Relaxed structures: CuGaTe2

The amount of P in CuGaTe2 was varied, by putting it in place of one Te atom (next to 1 Cu and 3 Ga) in cells of 28, 16 and 8 atoms. In each cell the atoms and the lattice relaxed.

P substituting for Te (next to 1 Cu and 3 Ga) in CuGaTe2 (R3m), 7.14% P, relaxed in PBEsol:
{"group": "R3", "cell": {"a": 11.099, "c": 20.57}, "sites": [["Cu", "3a", 0, 0, 0.1525], ["Cu", "9b", 0.0482, 0.2395, 0.8019], ["Cu", "9b", 0.1427, 0.714, 0.1365], ["Ga", "3a", 0, 0, 0.6497], ["Ga", "9b", 0.0415, 0.2101, 0.3131], ["Ga", "9b", 0.1458, 0.7171, 0.6505], ["P", "3a", 0, 0, 0.2614], ["Te", "3a", 0, 0, 0.7741], ["Te", "9b", 0.0474, 0.2372, 0.4379], ["Te", "9b", 0.0514, 0.2434, 0.9272], ["Te", "9b", 0.1418, 0.7179, 0.2615], ["Te", "9b", 0.1461, 0.7127, 0.7755]]}

P substituting for Te (next to 1 Cu and 3 Ga) in CuGaTe2 (R3m), 12.5% P, relaxed in PBEsol:
{"group": "R3m", "cell": {"a": 8.316, "c": 20.491}, "sites": [["Cu", "3a", 0, 0, 0.5091], ["Cu", "9b", 0.0029, 0.5015, 0.4939], ["Ga", "3a", 0, 0, 0.0044], ["Ga", "9b", 0.1831, 0.3662, 0.3372], ["P", "3a", 0, 0, 0.6193], ["Te", "3a", 0, 0, 0.1297], ["Te", "9b", 0.0053, 0.5026, 0.1296], ["Te", "9b", 0.1685, 0.3371, 0.9518]]}

P substituting for Te (next to 1 Cu and 3 Ga) in CuGaTe2 (R3m), 25% P, relaxed in PBEsol:
8
Lattice="-2.027 -3.5109 0 2.027 -3.5109 0 0 2.3406 13.7139" pbc="T T T"
Te 0 -4.681 0.61
Ga 0 -4.681 3.181
Te 0 -2.341 4.458
Cu 0 -2.341 7.025
Te 0 0 7.841
Ga 0 0 10.54
P 0 -4.681 11.199
Cu 0 -4.681 13.43
